Magnetic moments of K2VCrF8 (P2/c)

The starting structure is that of CsVF4 (P2/c), with the V on one of its sites replaced by Cr, and Cs replaced by K.

Method
VASP relaxed the atoms and the lattice in PBE+U, with PBE PAW potentials (F, K_sv, V_pv, Cr_pv), a 520 eV cutoff, Gaussian smearing of 0.05 eV, U = 3.25 eV on V d, U = 3.7 eV on Cr d and 4×4×3 k-points along the computed cell's own vectors. r2SCAN was run once at that geometry, with no U, from the same starting spins. Its potential for Cr has the 3p shell in the core. The spins are collinear and spin–orbit coupling is left out, so no moment has an orbital part. An atom's moment is the part within a sphere round it, so the atoms' moments needn't add up to the cell's. In a test, such moments on V to Ni lay typically 0.2 to 0.4 μB from measured ordered moments. In a test, a search of spin orders like the one below ended with antiparallel spins for three in four known antiferromagnets, and with parallel ones for seven in eight ferromagnets.

Computing times, on virtual CPUs of a shared Intel Xeon server
Method | k-points | Work | Runs | Total CPU time
PBE+U (VASP) | 4×4×3 | 1 cell of 24 atoms, relaxed | 4 | 15 h
r2SCAN (VASP) | 4×4×3 | 1 cell of 24 atoms, fixed geometry | 1 | 6.2 h
A total includes any relaxation, mostly from another method's geometry, and further runs for band edges, spin states, other properties or references, whose cells and meshes can differ.

The PBE+U formation energy is against the pure elements, each relaxed by the same method but with no U on V or Cr. It includes the fitted corrections of Wang et al. (2021) that the Materials Project uses: −0.462 eV for each F, −1.700 eV for each V and −1.999 eV for each Cr. In a test on known compounds, such values lay typically 0.05 eV per atom from measured enthalpies, and over 0.18 in one case of ten. It doesn't show whether the crystal is stable against other compounds.

Structure
The crystal is monoclinic, P2/c (No. 13), with a = 7.608 Å, b = 6.301 Å, c = 10.767 Å, β = 134.9°. These and the sites are of the conventional cell, and the computed one has 24 atoms.

Element | Site | Position | Spin moment in PBE+U (μB) | Spin moment in r2SCAN (μB)
F | 4g | 0.2942, 0.0749, 0.5465 | 0.00 | 0.00
F | 4g | 0.1907, 0.0665, 0.7466 | 0.00 | 0.02
F | 4g | 0.5082, 0.2949, 0.0462 | 0.00 | 0.00
F | 4g | 0.0873, 0.2935, 0.0494 | 0.01 | 0.02
K | 2f | 1/2, 0.5296, 1/4 | 0.00 | 0.00
K | 2e | 0, 0.5188, 1/4 | 0.00 | 0.00
V | 2d | 1/2, 0, 0 | 1.89 | 1.85
Cr | 2a | 0, 0, 0 | 2.91 | 2.88

Results
Net spin moment of the 24-atom cell: PBE+U gives 10.00 μB, r2SCAN gives 10.00 μB
Formation energy: PBE+U gives −3.158 eV/atom
Volume: PBE+U gives 15.23 Å³ per atom

In PBE+U the state given has parallel spins, and a gap at the computed k-points. Its spins started with sizes of 3 μB on V and 4 μB on Cr. The crystal was first relaxed from a start with parallel spins, and two other patterns of signs were then tried at that geometry. The first state is the one given. The nearest other had antiparallel spins that cancel, and lay 5 meV per atom of Cr or V above it. So small a difference leaves the true order open. The relaxation kept the symmetry of the atoms and their starting spins. Any distortions of under 0.02 Å were then averaged out.